Relaxed structures: HfSn3S8

Sheets with different numbers of (100) layers were taken from layered HfSn3S8, stacked as in the bulk. Indices refer to the conventional cell of the ordered crystal (C2/m). On the hexagonal axes of the simpler crystal in which Sn and Hf aren't told apart, (100) is of the type {0001}. Each sheet stands free in vacuum, and its atoms and in-plane lattice relaxed.

A sheet of HfSn3S8 (C2/m), 1 layer, relaxed in r2SCAN+D3(BJ) (VASP):
12
Lattice="3.646 0 0 0 12.6859 0 0 0 15.9658" pbc="T T F"
S 1.823 1.037 6.506
S 0 4.233 6.504
S 1.823 7.377 6.544
S 0 10.549 6.543
Sn 1.823 3.174 7.949
Sn 0 0 7.983
Hf 0 6.343 7.983
Sn 1.823 9.512 8.017
S 0 2.137 9.423
S 1.823 5.309 9.422
S 0 8.452 9.462
S 1.823 11.649 9.46

A sheet of HfSn3S8 (C2/m), 1 layer, relaxed in PBE+D3(BJ) (GPAW):
12
Lattice="3.6465 0 0 0 12.6882 0 0 0 15.9658" pbc="T T F"
S 1.823 1.035 6.486
S 0 4.237 6.482
S 1.823 7.375 6.524
S 0 10.547 6.528
Sn 1.823 3.176 7.945
Sn 0 0 7.983
Hf 0 6.344 7.983
Sn 1.823 9.512 8.021
S 0 2.141 9.438
S 1.823 5.313 9.442
S 0 8.451 9.484
S 1.823 11.653 9.48

A sheet of HfSn3S8 (C2/m), 2 layers, relaxed in r2SCAN+D3(BJ) (VASP):
24
Lattice="3.6457 0 0 0 12.6851 0 0 0 21.7804" pbc="T T F"
S 1.823 1.039 6.429
S 0 4.232 6.431
S 1.823 7.373 6.463
S 0 10.549 6.456
Sn 1.823 3.174 7.877
Hf 0 6.343 7.909
Sn 1.823 9.509 7.926
Sn 0 12.683 7.902
S 0 2.136 9.349
S 1.823 5.312 9.345
S 0 8.454 9.376
S 1.823 11.643 9.373
S 1.823 1.14 12.404
S 0 4.282 12.435
S 1.823 7.458 12.432
S 0 10.636 12.408
Sn 0 0.085 13.855
Hf 1.823 3.252 13.872
Sn 0 6.42 13.904
Sn 1.823 9.596 13.878
S 0 2.221 15.318
S 1.823 5.363 15.349
S 1.823 11.73 15.325
S 0 8.555 15.351

A sheet of HfSn3S8 (C2/m), 2 layers, relaxed in PBE+D3(BJ) (GPAW):
24
Lattice="3.6465 0 0 0 12.6898 0 0 0 21.7804" pbc="T T F"
S 1.823 1.041 6.482
S 0 4.234 6.473
S 1.823 7.379 6.499
S 0 10.557 6.507
Sn 1.823 3.182 7.943
Sn 0 0.002 7.973
Hf 0 6.348 7.961
Sn 1.823 9.514 7.993
S 0 2.145 9.434
S 1.823 5.326 9.422
S 0 8.452 9.456
S 1.823 11.65 9.459
S 1.823 1.146 12.324
S 1.823 7.452 12.347
S 0 10.638 12.322
S 0 4.271 12.359
Sn 0 0.083 13.787
Hf 1.823 3.25 13.819
Sn 0 6.416 13.838
Sn 1.823 9.596 13.807
S 0 2.218 15.282
S 1.823 5.364 15.307
S 0 8.557 15.299
S 1.823 11.731 15.274
